Relaxed structures: MoSSe

In MoSSe, every Mo atom was replaced by V, W or Re. Each began in the structure of MoSSe, and the atoms and the lattice relaxed within its symmetry.

VSSe (P63mc), spin-polarized, relaxed in PBE+D3(BJ) (VASP):
{"group": "P6_3mc", "cell": {"a": 3.212, "c": 11.962}, "sites": [["S", "2b", "1/3", "2/3", 0.8749], ["Se", "2b", "1/3", "2/3", 0.6183], ["V", "2b", "1/3", "2/3", 0.2569]]}

VSSe (P63mc), held on the lattice of MoSSe, spin-polarized, relaxed in PBE+D3(BJ) (VASP):
{"group": "P6_3mc", "cell": {"a": 3.212, "c": 12.382}, "sites": [["S", "2b", "1/3", "2/3", 0.8712], ["Se", "2b", "1/3", "2/3", 0.6221], ["V", "2b", "1/3", "2/3", 0.2567]]}
